Orthorhombic SnPbSTe from first principles

SnPbSTe was modelled from SnZnSTe (Pmn21; itself made from InS by substitution) by replacing Zn by Cd, then replacing Cd by Pb.

VASP relaxed the cell in rev-vdW-DF2, with PBE PAW potentials (S, Sn_d, Te, Pb_d), a 450 eV cutoff, Gaussian smearing of 0.1 eV.

Computing times, on virtual CPUs of a shared server
Method | k-points | One run
rev-vdW-DF2 (VASP) | 9×3×8 | 3.6 min on 2 CPUs
SCAN (VASP) | 9×3×8 | 4.6 min on 4 CPUs
One run is the wall time to compute the 8-atom cell from scratch, at fixed geometry with those k-points, plus any analysis of its bands, orbitals and charges, which differs between methods.

An atom moved by 1.0 Å as the cell relaxed, so its bonds may not be those that it was built with. A machine-learned potential finds that this structure, once disturbed, distorts and gains at least 7 meV per atom. Spin-orbit coupling is left out of the properties listed below, though the crystal holds Pb and Te. The formation energy's elemental references include the S8 molecule. In rev-vdW-DF2, the conduction edge lies off the points of symmetry and was only roughly located, which at times puts the electron mass 10% or more off.

The crystal is orthorhombic (Pmn21). Its primitive cell in JSON:
{"lattice_angstrom": [[4.3357, 0.0, 0.0], [0.0, 11.9511, 0.0], [0.0, 0.0, 4.5322]], "species": ["S", "S", "Pb", "Pb", "Sn", "Sn", "Te", "Te"], "fractional": [[0.0, 0.393, 0.7175], [0.5, 0.607, 0.2175], [0.0, 0.6168, 0.798], [0.5, 0.3832, 0.298], [0.0, 0.8692, 0.2571], [0.5, 0.1308, 0.7571], [0.0, 0.1166, 0.2274], [0.5, 0.8834, 0.7274]]}

The polar vibrations of monochalcogenides of Ge, Sn or Pb are sensitive to the pseudopotential, the basis and, with a narrow gap or none, the k-mesh. Under one functional, two programs can differ on them by tens of cm⁻¹, and even on whether the cell is stable, so a difference between methods needn't come from the functional. At 0 K, local-orbital LDA in the program SIESTA finds a vibration that is very soft or unstable.

Property | rev-vdW-DF2
Band gap (eV) | 0.30
Formation energy (eV/atom) | −0.423
Volume per atom (Å³) | 29.36
Harmonic-mean electron mass (m_e) | 0.217

In rev-vdW-DF2 the gap is indirect; the valence edge is mainly Te p and Sn s; the conduction edge is mainly Sn p and Pb p. Local-orbital LDA in the program SIESTA disagrees on the band gap, giving 0.00 eV.